Tetragonal In5AsSb4 from first principles

The starting structure is that of InSb (F-43m), with 1/5 of the Sb replaced by As in one ordered arrangement.

Method
Structure relaxed by PBE in the program VASP. Relaxed separately: the machine-learned potential PET-MAD-S 1.6.

Computing times, on virtual CPUs of a shared server
Method | k-points | One run
PBE (VASP) | 5×5×5 | 3.5 min on 1 CPU
r2SCAN (VASP) | 5×5×5 | 9.9 min on 2 CPUs
PET-MAD-S 1.6 | n/a | under 1 s on 1 CPU
One run is the wall time to compute the 10-atom cell from scratch, at fixed geometry with those k-points, plus any analysis of its bands, orbitals and charges, which differs between methods.

The hardness isn't simulated, but is estimated as 0.151 times the shear modulus, by Teter's empirical rule. In tests on known covalent crystals, that was typically within 20% of the measured hardness, and at times 50% off. It leaves out the hardening of real samples by alloying, dopants and other defects.

Structure
The crystal is tetragonal (I-4m2). Its primitive cell in fractional coordinates:
a, b, c = 4.65, 4.65, 16.569 Å; α, β, γ = 98.07°, 81.93°, 90°
As 0.25 0.25 0.5
In 0.7052 0.2948 0.5895
In 0.1027 0.8973 0.7945
In 0.5 0.5 0
In 0.8973 0.1027 0.2055
In 0.2948 0.7052 0.4105
Sb 0.0514 0.4486 0.8973
Sb 0.4486 0.0514 0.1027
Sb 0.846 0.654 0.3079
Sb 0.654 0.846 0.6921

Properties
Property | Method and value
Formation energy (eV/atom) | PBE gives −0.130, PET-MAD-S 1.6 gives −0.255
Volume per atom (Å³) | PBE gives 35.11, PET-MAD-S 1.6 gives 33.56
Bulk modulus (GPa) | PBE gives 38, PET-MAD-S 1.6 gives 46
Vickers hardness estimate (GPa) | PBE gives 3.0, PET-MAD-S 1.6 gives 3.4
Shear modulus (GPa) | PBE gives 20, PET-MAD-S 1.6 gives 22
Debye temperature from elasticity (K) | PBE gives 195, PET-MAD-S 1.6 gives 205
Highest TO phonon at Γ (cm⁻¹) | PBE gives 186, PET-MAD-S 1.6 gives 200

It has no band gap in PBE.

Stability
At 0 K, PBE finds no imaginary vibration at the zone centre.